Relaxed structures: ZnSiAs2

Biaxial strain was applied to ZnSiAs2 in the (001) plane. Positive strain is tensile. Indices refer to the conventional cell of the ordered crystal (I-42d). The atoms and the rest of the lattice relaxed, so that the only stress is the imposed one.

ZnSiAs2 (I-42d), -1% biaxial strain in the (001) plane, relaxed in PBEsol (VASP):
{"group": "I-42d", "cell": {"a": 5.538, "c": 11.038}, "sites": [["As", "8d", 0.2403, 0.25, 0.625], ["Si", "4b", 0, 0, 0.5], ["Zn", "4a", 0, 0, 0]]}

ZnSiAs2 (I-42d), -2% biaxial strain in the (001) plane, relaxed in PBEsol (VASP):
{"group": "I-42d", "cell": {"a": 5.482, "c": 11.143}, "sites": [["As", "8d", 0.2409, 0.25, 0.625], ["Si", "4b", 0, 0, 0.5], ["Zn", "4a", 0, 0, 0]]}

ZnSiAs2 (I-42d), -3% biaxial strain in the (001) plane, relaxed in PBEsol (VASP):
{"group": "I-42d", "cell": {"a": 5.426, "c": 11.247}, "sites": [["As", "8d", 0.2416, 0.25, 0.625], ["Si", "4b", 0, 0, 0.5], ["Zn", "4a", 0, 0, 0]]}

ZnSiAs2 (I-42d), -3% biaxial strain in the (001) plane, other dimensions held, relaxed in PBEsol (VASP):
{"group": "I-42d", "cell": {"a": 5.426, "c": 10.931}, "sites": [["As", "8d", 0.2415, 0.25, 0.625], ["Si", "4b", 0, 0, 0.5], ["Zn", "4a", 0, 0, 0]]}
